Tetragonal TaNbMn2Ni4 from first principles

This crystal was modelled from TaMnPt2 (I4/mmm) by replacing Pt by Ni, then making a 1 + 1 superlattice of Ta and Nb (001) planes.

How was it computed?
VASP relaxed the cell in r2SCAN, with PBE PAW potentials (Mn_pv, Ni, Nb_sv, Ta_pv), a 500 eV cutoff, Gaussian smearing of 0.1 eV. That geometry also served for PBEsol+SOC (VASP). A copy was also relaxed with PBEsol (VASP).

Computing times, on virtual CPUs of a shared AMD EPYC server
Method | k-points | One run
r2SCAN (VASP) | 11×11×5 | not given
PBEsol (VASP) | 11×11×5 | not given
PBEsol+SOC (VASP) | 11×11×5 | not given
rSCAN (VASP) | 11×11×5 | not given
MS-B86bl (VASP) | 11×11×5 | not given
PBEsol+DMFT (w2dynamics) | 10×10×6 | 13 min on 16 CPUs
One run is the wall time to compute the 8-atom cell from scratch, at fixed geometry with those k-points, plus any analysis of its bands, orbitals and charges, which differs between methods. DMFT's k-points and times are for primitive cells, which can have fewer atoms, and one run covers its bands and all the iterations of its loop.

r2SCAN tends to overstate a metal's moments. The formation energy's elemental references include antiferromagnetic fcc Mn. Optical values are for the mean permittivity over polarisations, from direct transitions, broadened by 0.1 eV or more, and lack excitons, local fields and phonons. They have a k-mesh of their own (16×16×8), which can leave them a few per cent off. Free electrons have Gaussian fillings of 0.2 eV here, and an assumed damping of 0.1 eV. In tests on known metals, the reflectance of orange or red light was typically 5 points off, but up to 30 in coloured ones such as copper and gold. The spins were started parallel, and another order may lie lower.

Where are the atoms?
data_TaNbMn2Ni4
_symmetry_space_group_name_H-M 'P4/mmm'
_symmetry_Int_Tables_number 123
_cell_length_a 3.685
_cell_length_b 3.685
_cell_length_c 7.497
_cell_angle_alpha 90
_cell_angle_beta 90
_cell_angle_gamma 90
loop_
_atom_site_label
_atom_site_fract_x
_atom_site_fract_y
_atom_site_fract_z
Mn1 0.5 0.5 0
Mn2 0 0 0.5
Nb1 0 0 0
Ta1 0.5 0.5 0.5
Ni1 0 0.5 0.2517

What does the calculation predict?
Property | Method and value
Formation energy (eV/atom) | r2SCAN gives −0.182, PBEsol gives −0.198
Spin moment per atom (μB) | r2SCAN gives 0.71, PBEsol gives 0.56, PBEsol+SOC gives 0.60
Volume per atom (Å³) | r2SCAN gives 12.73, PBEsol gives 12.20
Reflectance at 589 nm (%) | r2SCAN gives 54.5, PBEsol gives 60.4

It has no band gap in r2SCAN, and the states at the Fermi level are mainly Ni d and Mn d. r2SCAN-L in the program VASP has no result, as it failed a test of convergence. Dynamical mean-field theory (PBEsol+DMFT in w2dynamics; U = 6 eV and J = 0.76 eV on Mn d; U = 3 eV and J = 0.48 eV on Nb d; U = 8.5 eV and J = 0.93 eV on Ni d) describes the paramagnet at 600 K. Such results depend on U and J. The paramagnet is a bad metal, in which d electrons of Mn scatter too strongly to form quasiparticles, so it has no mass enhancement. It has unscreened d moments of up to 2.2 μB.

What is known of its stability?
At 0 K, the machine-learned potential PET-OMat-S finds no imaginary vibration in a supercell of 32 atoms.